Orthorhombic Sr4Sn3Si from first principles

Sr4Sn3Si was built from Sr4Ga3Si (Pmm2) by replacing Ga by Sn.

Method
We optimised the atoms and lattice with plane-wave r2SCAN in VASP, keeping the symmetry. We then ran AM05 (VASP) on the result. For comparison we relaxed it with PBEsol (GPAW) and the machine-learned potential PET-MAD-S 1.6.

Computing times, on virtual CPUs of a shared Intel Xeon server
Method | k-points | One run
r2SCAN (VASP) | 9×9×4 | not given
r2SCAN (GPAW) | 9×9×4 | 7.1 min on 8 CPUs
PBEsol (GPAW) | 9×9×4 | 2.4 min on 6 CPUs
AM05 (VASP) | 9×9×4 | not given
PET-MAD-S 1.6 | n/a | under 1 s on 1 CPU
One run is the wall time to compute the 8-atom cell from scratch, at fixed geometry with those k-points, plus any analysis of its bands, orbitals and charges, which differs between methods.

The density of states is a broadened average over interpolated bands, and can be 20% or more from the value at the Fermi level itself.

Properties
Property | r2SCAN | PBEsol | PET-MAD-S 1.6 | AM05
Formation energy (eV/atom) | −0.710 | −0.646 | −0.720 | n/a
Volume per atom (Å³) | 33.17 | 31.99 | 33.06 | n/a
Bulk modulus (GPa) | n/a | n/a | 35 | n/a
Density of states at E_F (states/eV per atom) | 0.36 | 0.46 | n/a | 0.45

It has no band gap in r2SCAN, and the states at the Fermi level are mainly Sr d and Sn p.

Stability
At 0 K, PET-MAD-S 1.6 finds no imaginary vibration in a supercell of 64 atoms.

Structure
data_Sr4Sn3Si
_symmetry_space_group_name_H-M 'Pmm2'
_symmetry_Int_Tables_number 25
_cell_length_a 4.429
_cell_length_b 5.035
_cell_length_c 11.899
_cell_angle_alpha 90
_cell_angle_beta 90
_cell_angle_gamma 90
loop_
_atom_site_label
_atom_site_fract_x
_atom_site_fract_y
_atom_site_fract_z
Si1 0.5 0.5 0.0656
Sn1 0 0 0.72
Sn2 0 0.5 0.207
Sn3 0.5 0 0.5593
Sr1 0 0 0.0058
Sr2 0 0.5 0.5015
Sr3 0.5 0 0.268
Sr4 0.5 0.5 0.7848